Monoclinic InGa5Te5Se from first principles

The starting structure is that of GaTe (C2/m), with 1/6 of the Ga replaced by In and 1/6 of the Te replaced by Se in one ordered arrangement.

Method
GPAW relaxed the cell in PBE+D3(BJ), with GPAW's PBE PAW data sets, plane waves to 550 eV, Gaussian smearing of 0.02 eV, D3(BJ) dispersion. That geometry also served for the hybrid HSE06@PBE (GPAW). A copy was also relaxed with the machine-learned potential MACE-MPA-0+D3(BJ).

Computing times, on virtual CPUs of a shared server
Method | k-points | One run
PBE+D3(BJ) (GPAW) | 6×6×3 | 2.7 min on 8 CPUs
HSE06@PBE (GPAW) | 4×4×2 | 7.8 min on 4 CPUs
MACE-MPA-0+D3(BJ) | n/a | under 1 s on 1 CPU
One run is the wall time to compute the 12-atom cell from scratch, at fixed geometry with those k-points, plus any analysis of its bands, orbitals and charges, which differs between methods.

Spin-orbit coupling is left out of the properties listed below, though the crystal holds Te.

Structure
The crystal is monoclinic (Cm). Its primitive cell in fractional coordinates:
a, b, c = 4.087, 8.845, 10.372 Å; α, β, γ = 103.06°, 90°, 103.36°
Ga 0.8606 0.7212 0.5764
Ga 0.2461 0.4923 0.292
Ga 0.755 0.51 0.7024
Ga 0.5626 0.1252 0.0838
Ga 0.4356 0.8713 0.9162
Se 0.1647 0.3293 0.6916
In 0.1399 0.2798 0.4313
Te 0.1568 0.3136 0.0447
Te 0.8408 0.6815 0.9526
Te 0.8479 0.6958 0.315
Te 0.53 0.0599 0.3261
Te 0.4601 0.9201 0.668

Properties
Band gap (eV): PBE+D3(BJ) gives 0.52, HSE06@PBE gives 1.00
Formation energy (eV/atom): PBE+D3(BJ) gives −0.336, MACE-MPA-0+D3(BJ) gives −0.340
Volume per atom (Å³): PBE+D3(BJ) gives 29.57, MACE-MPA-0+D3(BJ) gives 29.38
Bulk modulus (GPa): MACE-MPA-0+D3(BJ) gives 28

In PBE+D3(BJ) the gap is direct.

Stability
At 0 K, MACE-MPA-0+D3(BJ) finds no imaginary vibration in a supercell of 24 atoms.